ZnAl2O4 (Cmcm)

The starting structure is that of MgAl2O4 (Cmcm), with Mg replaced by Zn.

The geometry is from PBEsol (VASP, 520 eV cutoff) under symmetry constraints. Values from the machine-learned potential SevenNet-0 follow a separate relaxation.

Computing times, on virtual CPUs of a shared server
Method | k-points | One run
PBEsol (VASP) | 9×9×3 | 3.9 min on 1 CPU
SevenNet-0 | n/a | under 1 s on 1 CPU
One run is the wall time to compute the 14-atom cell from scratch, at fixed geometry with those k-points, plus any analysis of its bands, orbitals and charges, which differs between methods.

data_ZnAl2O4
_symmetry_space_group_name_H-M 'Cmcm'
_symmetry_Int_Tables_number 63
_cell_length_a 2.785
_cell_length_b 9.206
_cell_length_c 9.493
_cell_angle_alpha 90
_cell_angle_beta 90
_cell_angle_gamma 90
loop_
_atom_site_label
_atom_site_fract_x
_atom_site_fract_y
_atom_site_fract_z
O1 0 0.2319 0.1084
O2 0 0.0483 0.75
O3 0 0.5 0
Al1 0 0.1334 0.5727
Zn1 0 0.6127 0.25

Al has 6 O at 1.86 to 1.98 Å; Zn has 6 O at 2.03 to 2.22 Å.

Property | PBEsol | SevenNet-0
Band gap (eV) | 3.46 | n/a
Formation energy (eV/atom) | −2.571 | −2.491
Volume per atom (Å³) | 8.69 | 9.00
Harmonic-mean electron mass (m_e) | 0.327 | n/a
Harmonic-mean hole mass (m_e) | 1.41 | n/a

In PBEsol the gap is indirect; the valence edge is mainly O p; the conduction edge is mainly O s and Zn s.

A sample of this composition has been made, with a cell that fits Fd-3m (Tangcharoen et al., 2019).

At 0 K, SevenNet-0 finds it unstable against strain.